Computed properties of Hf3InP (Cmcm)

This crystal was built from Hf3AlN (Cmcm) by replacing N by P, then replacing Al by In.

Method
The DFT code relaxed the cell in r2SCAN, with the DFT code's soft PAW datasets, plane waves to 500 eV, Gaussian smearing of 0.1 eV. A copy was also relaxed with the hybrid HSE06 and PBEsol.

Computing times, on virtual CPUs of a shared AMD EPYC server
Method | k-points | One run
r2SCAN | 10×10×4 | 1.7 min on 2 CPUs
PBEsol | 10×10×4 | 2 min on 1 CPU
r2SCAN+SOC | 10×10×4 | 94 s on 6 CPUs
HSE06 | 10×10×4 | 77 s on 16 CPUs
HSEsol | 10×10×4 | 2.2 min on 16 CPUs
One run is the wall time to compute the 10-atom cell from scratch, at fixed geometry with those k-points, plus any analysis of its bands, orbitals and charges, which differs between methods.

The formation energy's elemental references include orthorhombic P. HSE06 tends to make a metal's bands too wide and its moments too large, so a GGA is often nearer to measurement. The density of states is a broadened average over interpolated bands, and can be 20% or more from the value at the Fermi level itself. The k-mesh alone can make changes of about 3% in the density of states, so its trend here is hardly resolved.

Properties
Property | Method and value
Formation energy (eV/atom) | r2SCAN gives −0.677, HSE06 gives −0.681, PBEsol gives −0.632
Volume per atom (Å³) | r2SCAN gives 20.72, HSE06 gives 20.81, PBEsol gives 20.24
Density of states within 0.4 eV of E_F (states/eV per atom) | r2SCAN gives 0.60, HSE06 gives 0.49, PBEsol gives 0.64

It has no band gap in r2SCAN, and the states at the Fermi level are mainly Hf d. It has none in HSE06 or HSEsol either.

Stability
At 0 K, the machine-learned potential MACE-MPA-0 finds no imaginary vibration in a supercell of 40 atoms.

Structure
data_Hf3InP
_symmetry_space_group_name_H-M 'Cmcm'
_symmetry_Int_Tables_number 63
_cell_length_a 3.59
_cell_length_b 11.859
_cell_length_c 9.735
_cell_angle_alpha 90
_cell_angle_beta 90
_cell_angle_gamma 90
loop_
_atom_site_label
_atom_site_fract_x
_atom_site_fract_y
_atom_site_fract_z
P1 0 0 0
In1 0 0.2584 0.25
Hf1 0 0.0397 0.75
Hf2 0 0.6412 0.0505